Relaxed structures: Au5Sn

In Au5Sn, one Sn atom in 4 was replaced by V or Pd. All runs used one cell of 24 atoms, in which the atoms and the lattice relaxed.

Au5Sn (R32), relaxed in r2SCAN+D3(BJ)-ATM:
{"group": "R32", "cell": {"a": 5.087, "c": 14.608}, "sites": [["Au", "6c", 0, 0, 0.1699], ["Au", "9d", 0, 0.6709, 0], ["Sn", "3b", 0, 0, 0.5]]}

V substituting for Sn in Au5Sn (R32), 1 in 4, spin-polarized, relaxed in r2SCAN:
{"group": "R32", "cell": {"a": 10.148, "c": 14.614}, "sites": [["Au", "6c", 0, 0, 0.1701], ["Au", "9d", 0, 0.1658, 0], ["Au", "9d", 0, 0.6678, 0], ["Au", "18f", 0.0033, 0.166, 0.3365], ["Au", "18f", 0.0082, 0.5043, 0.1682], ["Sn", "9e", 0, 0.499, 0.5], ["V", "3b", 0, 0, 0.5]]}

V substituting for Sn in Au5Sn (R32), 1 in 4, spin-polarized, relaxed in PBEsol:
{"group": "R32", "cell": {"a": 10.073, "c": 14.373}, "sites": [["Au", "6c", 0, 0, 0.17], ["Au", "9d", 0, 0.1656, 0], ["Au", "9d", 0, 0.6679, 0], ["Au", "18f", 0.0046, 0.1662, 0.3366], ["Au", "18f", 0.0081, 0.5043, 0.1685], ["Sn", "9e", 0, 0.4984, 0.5], ["V", "3b", 0, 0, 0.5]]}

V substituting for Sn in Au5Sn (R32), 1 in 4, spin-polarized, relaxed in r2SCAN+D3(BJ)-ATM:
{"group": "R32", "cell": {"a": 10.118, "c": 14.549}, "sites": [["Au", "6c", 0, 0, 0.17], ["Au", "9d", 0, 0.1659, 0], ["Au", "9d", 0, 0.6675, 0], ["Au", "18f", 0.003, 0.1659, 0.3364], ["Au", "18f", 0.008, 0.5042, 0.1681], ["Sn", "9e", 0, 0.499, 0.5], ["V", "3b", 0, 0, 0.5]]}

Pd substituting for Sn in Au5Sn (R32), 1 in 4, relaxed in r2SCAN:
{"group": "R32", "cell": {"a": 10.154, "c": 14.57}, "sites": [["Au", "6c", 0, 0, 0.1696], ["Au", "9d", 0, 0.1658, 0], ["Au", "9d", 0, 0.6657, 0], ["Au", "18f", 0.0017, 0.166, 0.3361], ["Au", "18f", 0.0057, 0.5032, 0.1675], ["Pd", "3b", 0, 0, 0.5], ["Sn", "9e", 0, 0.4987, 0.5]]}

Pd substituting for Sn in Au5Sn (R32), 1 in 4, relaxed in PBEsol:
{"group": "R32", "cell": {"a": 10.076, "c": 14.374}, "sites": [["Au", "6c", 0, 0, 0.1696], ["Au", "9d", 0, 0.1653, 0], ["Au", "9d", 0, 0.6654, 0], ["Au", "18f", 0.0024, 0.1665, 0.3356], ["Au", "18f", 0.0058, 0.5031, 0.168], ["Pd", "3b", 0, 0, 0.5], ["Sn", "9e", 0, 0.4988, 0.5]]}

Pd substituting for Sn in Au5Sn (R32), 1 in 4, relaxed in r2SCAN+D3(BJ)-ATM:
{"group": "R32", "cell": {"a": 10.125, "c": 14.505}, "sites": [["Au", "6c", 0, 0, 0.1693], ["Au", "9d", 0, 0.166, 0], ["Au", "9d", 0, 0.6658, 0], ["Au", "18f", 0.0016, 0.1659, 0.3359], ["Au", "18f", 0.0056, 0.5031, 0.1674], ["Pd", "3b", 0, 0, 0.5], ["Sn", "9e", 0, 0.4986, 0.5]]}
